Crystal record: Hf6Sn2Ge (P-62m)

The starting structure is a calculated one from the Alexandria database (agm003492268).

The geometry is from r2SCAN (our DFT code, 500 eV cutoff) under symmetry constraints. Values from PBEsol (our DFT code) and the machine-learned potential PET-OMAD-S follow a separate relaxation.

Computing times, on virtual CPUs of a shared AMD EPYC server
Method | k-points | One run
r2SCAN (our DFT code) | 5×5×9 | 73 s on 1 CPU
r2SCAN (VASP) | 5×5×9 | not given
PBEsol (our DFT code) | 5×5×9 | 61 s on 1 CPU
HSE06 (our DFT code) | 5×5×9 | 53 s on 12 CPUs
PET-OMAD-S | n/a | under 1 s on 1 CPU
One run is the wall time to compute the 9-atom cell from scratch, at fixed geometry with those k-points, plus any analysis of its bands, orbitals and charges, which differs between methods.

The density of states is a broadened average over interpolated bands, and can be 20% or more from the value at the Fermi level itself.

The crystal is hexagonal (P-62m). Its primitive cell in POSCAR format:
Hf6Sn2Ge
1.0
7.5909 0 0
-3.7955 6.5739 0
0 0 3.8104
Ge Sn Hf
1 2 6
Direct
0 0 0.5
0.3333 0.6667 0
0.6667 0.3333 0
0.2475 0 0
0.7525 0.7525 0
0 0.2475 0
0.6056 0 0.5
0.3944 0.3944 0.5
0 0.6056 0.5

Formation energy (eV/atom): r2SCAN gives −0.520, PBEsol gives −0.526, PET-OMAD-S gives −0.507
Volume per atom (Å³): r2SCAN gives 21.13, PBEsol gives 20.66, PET-OMAD-S gives 20.72
Bulk modulus (GPa): PBEsol gives 130, PET-OMAD-S gives 117
Density of states at E_F (states/eV per atom): r2SCAN gives 0.33, PBEsol gives 0.35
Shear modulus (GPa): PBEsol gives 68, PET-OMAD-S gives 54
Debye temperature from elasticity (K): PBEsol gives 285, PET-OMAD-S gives 253
Highest phonon at Γ (cm⁻¹): PBEsol gives 273, PET-OMAD-S gives 272

It has no band gap in r2SCAN, and the states at the Fermi level are mainly Hf d. It has none in HSE06 either.

At 0 K, PBEsol finds no imaginary vibration at the zone centre.